Cd3Hg5Se4Te4 (R3m)

Cd3Hg5Se4Te4 was built from Cd3Zn5Se4Te4 (R3m; itself made from ZnSe by substitution) by replacing Zn by Hg.

How was it computed?
r2SCAN: meta-GGA DFT (VASP), gave the structure
PBEsol: plane-wave DFT (VASP), relaxed for itself
PET-OMat-S: machine-learned potential, relaxed for itself

Computing times, on virtual CPUs of a shared Intel Xeon server
Method | k-points | One run
r2SCAN (VASP) | 7×7×7 | 18 min on 16 CPUs
PBEsol (VASP) | 7×7×7 | 5.1 min on 12 CPUs
HSE06 (VASP) | 4×4×4 | 88 min on 16 CPUs
PET-OMat-S | n/a | under 1 s on 1 CPU
One run is the wall time to compute the 16-atom cell from scratch, at fixed geometry with those k-points, plus any analysis of its bands, orbitals and charges, which differs between methods.

Where are the atoms?
Trigonal, R3m (No. 160, hexagonal axes), with a = 4.512 Å, c = 88.188 Å
Hg 3a (0, 0, 0.6236), 3a (0, 0, 0.2506), 3a (0, 0, 0.8732), 3a (0, 0, 0.5002), 3a (0, 0, 0.7508)
Se 3a (0, 0, 0.2809), 3a (0, 0, 0.5307), 3a (0, 0, 0.1579), 3a (0, 0, 0.0311)
Cd 3a (0, 0, 0.0009), 3a (0, 0, 0.1278), 3a (0, 0, 0.3731)
Te 3a (0, 0, 0.6558), 3a (0, 0, 0.9054), 3a (0, 0, 0.7827), 3a (0, 0, 0.4054)

What does the calculation predict?
Formation energy (eV/atom): r2SCAN gives −0.360, PBEsol gives −0.264, PET-OMat-S gives −0.296
Volume per atom (Å³): r2SCAN gives 32.39, PBEsol gives 31.55, PET-OMat-S gives 33.58
Bulk modulus (GPa): PET-OMat-S gives 37

It has no band gap in r2SCAN.

What is known of its stability?
At 0 K, PET-OMat-S finds no imaginary vibration in a supercell of 64 atoms.